Relaxed structures: InGaAsP

The As and P atoms of InGaAsP were arranged in different patterns on the sites that they share. All patterns used one cell of 16 atoms with 8 of these sites, and the atoms and the lattice relaxed.

InGaAsP (P1), relaxed in PBE (VASP):
16
Lattice="-4.1029 -0.0011 -6.7953 4.1059 -0.001 -6.7972 4.1042 -7.1634 -0.002" pbc="T T T"
As 2.059 -1.091 -11.17
As 4.102 -4.856 -10.956
Ga 2.011 -5.981 -10.158
In 0.01 -2.401 -10.159
P 2.052 -6.073 -7.74
As 6.159 -6.078 -7.749
P 0.005 -2.301 -7.577
P 4.101 -2.309 -7.532
Ga -2.047 -1.164 -6.868
In 0.032 -4.776 -6.812
In 4.075 -4.793 -6.765
Ga 2.049 -1.213 -6.827
As 2.048 -1.093 -4.331
P 4.112 -4.862 -4.161
Ga 2.099 -5.975 -3.432
In -0.007 -2.358 -3.316

InGaAsP (Cm), relaxed in PBE (VASP):
{"group": "Cm", "cell": {"a": 13.573, "b": 8.224, "c": 9.855, "beta": 133.39}, "sites": [["As", "2a", 0.0315, 0, 0.6782], ["As", "2a", 0.1063, 0, 0.3201], ["As", "4b", 0.3547, 0.2497, 0.8502], ["Ga", "4b", 0.086, 0.2556, 0.1652], ["Ga", "4b", 0.1668, 0.255, 0.8418], ["In", "2a", 0.3289, 0.5, 0.6626], ["In", "2a", 0.34, 0, 0.6714], ["In", "2a", 0.4122, 0.5, 0.3236], ["In", "2a", 0.4144, 0, 0.3269], ["P", "2a", 0.0345, 0.5, 0.6784], ["P", "2a", 0.102, 0.5, 0.3176], ["P", "4b", 0.2576, 0.2508, 0.1534]]}

InGaAsP (Pm), relaxed in PBE (VASP):
{"group": "Pm", "cell": {"a": 6.791, "b": 4.111, "c": 7.16, "beta": 90.03}, "sites": [["As", "1a", 0.3878, 0, 0.6791], ["As", "1b", 0.3594, 0.5, 0.1518], ["Ga", "1b", 0.5075, 0.5, 0.8384], ["Ga", "1b", 0.9915, 0.5, 0.1619], ["In", "1a", 0.509, 0, 0.3287], ["In", "1a", 0.9945, 0, 0.671], ["P", "1a", 0.8888, 0, 0.3203], ["P", "1b", 0.8615, 0.5, 0.8487]]}
